Trigonal Ca3PtNi6B2 from first principles

The starting structure is that of Eu3Pt7B2 (R-3m), with the Pt on one of its sites replaced by Ni, and Eu replaced by Ca.

VASP relaxed the atoms and the lattice in PBE, with PBE PAW potentials (B, Ca_pv, Ni_pv, Pt), a 520 eV cutoff, Gaussian smearing of 0.1 eV and 6×6×6 k-points along the computed cell's own vectors. The spins are collinear and spin–orbit coupling is left out, so no moment has an orbital part. An atom's moment is the part within a sphere round it, so the atoms' moments needn't add up to the cell's.

Computing times, on virtual CPUs of a shared server
Method | k-points | Work | Runs | Total CPU time
PBE (VASP) | 6×6×6 | 1 cell of 12 atoms, relaxed | 6 | 9.9 h
A total includes any relaxation, mostly from another method's geometry, and further runs for band edges, spin states, other properties or references, whose cells and meshes can differ.

The PBE formation energy is against the pure elements, each relaxed by the same method, and has no fitted corrections. In a test on known compounds, such values lay typically 0.05 eV per atom from measured enthalpies, and over 0.18 in one case of ten. It doesn't show whether the crystal is stable against other compounds.

The crystal is trigonal, R-3m (No. 166, hexagonal axes), with a = 5.153 Å, c = 21.690 Å. These and the sites are of the conventional cell, and the computed one has 12 atoms.

Element | Site | Position | Spin moment in PBE (μB)
B | 6c | 0, 0, 0.3310 | 0.00
Ca | 6c | 0, 0, 0.1441 | 0.00
Ca | 3a | 0, 0, 0 | 0.00
Ni | 18h | 0.0063, 0.5031, 0.0629 | 0.00
Pt | 3b | 0, 0, 1/2 | 0.00

Net spin moment of the 12-atom cell: PBE gives 0.00 μB
Formation energy: PBE gives −0.478 eV/atom
Volume: PBE gives 13.85 Å³ per atom

In PBE the state given has no atom with a moment of 0.1 μB or more, and no gap or one of under 0.1 eV. Its spins started with sizes of 1.5 μB on Ni. The crystal was first relaxed from a start with parallel spins, and two other patterns of signs were then tried at that geometry. Both ended with much the same moments as the first. An order that wasn't tried may lie lower. The relaxation kept the symmetry of the atoms and their starting spins. Any distortions of under 0.02 Å were then averaged out.